Relaxed structures: CdAl5

In CdAl5, every Cd atom was replaced by Mg, Ag, In or Hg. Each began in the structure of CdAl5, and the atoms and the lattice relaxed within its symmetry.

MgAl5 (P2/m), relaxed in PBE (VASP):
{"group": "P2/m", "cell": {"a": 5.064, "b": 2.892, "c": 7.124, "beta": 90.63}, "sites": [["Al", "1a", 0, 0, 0], ["Al", "2m", 0.3293, 0, 0.3403], ["Al", "2n", 0.1657, 0.5, 0.6632], ["Mg", "1e", 0.5, 0.5, 0]]}

AgAl5 (P2/m), relaxed in PBE (VASP):
{"group": "P2/m", "cell": {"a": 4.962, "b": 2.917, "c": 6.936, "beta": 90.15}, "sites": [["Ag", "1e", 0.5, 0.5, 0], ["Al", "1a", 0, 0, 0], ["Al", "2m", 0.3295, 0, 0.3368], ["Al", "2n", 0.1671, 0.5, 0.6644]]}

InAl5 (P2/m), held on the lattice of CdAl5, relaxed in PBE (VASP):
{"group": "P2/m", "cell": {"a": 5.115, "b": 2.892, "c": 7.2, "beta": 91.72}, "sites": [["Al", "1a", 0, 0, 0], ["Al", "2m", 0.3236, 0, 0.3507], ["Al", "2n", 0.1583, 0.5, 0.6644], ["In", "1e", 0.5, 0.5, 0]]}
